ZrNbMo2Si4 (Pmmm)

This crystal was modelled from ZrNbTi2Si4 (Pmm2; itself made from TiSi by substitution) by replacing Ti by Mo.

How was it computed?
PBEsol: plane-wave DFT (VASP), gave the structure
PET-OMat-S: machine-learned potential, relaxed for itself

Computing times, on virtual CPUs of a shared server
Method | k-points | One run
PBEsol (VASP) | 11×5×9 | 3.4 min on 1 CPU
PET-OMat-S | n/a | under 1 s on 1 CPU
One run is the wall time to compute the 8-atom cell from scratch, at fixed geometry with those k-points, plus any analysis of its bands, orbitals and charges, which differs between methods.

A machine-learned potential finds that this structure, once disturbed, distorts and gains at least 144 meV per atom. The density of states is a broadened average over interpolated bands, and can be 20% or more from the value at the Fermi level itself.

Where are the atoms?
data_ZrNbMo2Si4
_symmetry_space_group_name_H-M 'Pmmm'
_symmetry_Int_Tables_number 47
_cell_length_a 3.439
_cell_length_b 4.61
_cell_length_c 7.702
_cell_angle_alpha 90
_cell_angle_beta 90
_cell_angle_gamma 90
loop_
_atom_site_label
_atom_site_fract_x
_atom_site_fract_y
_atom_site_fract_z
Si1 0 0 0.2613
Si2 0.5 0.5 0.2498
Mo1 0.5 0 0.5
Mo2 0 0.5 0
Zr1 0.5 0 0
Nb1 0 0.5 0.5

What does the calculation predict?
Property | PBEsol | PET-OMat-S
Formation energy (eV/atom) | −0.295 | −0.220
Volume per atom (Å³) | 15.26 | 15.85
Density of states at E_F (states/eV per atom) | 0.57 | n/a

It has no band gap in PBEsol, and the states at the Fermi level are mainly Mo d and Nb d.

What is known of its stability?
At 0 K, PET-OMat-S finds it unstable, with imaginary vibration at the zone centre (down to 127i cm⁻¹).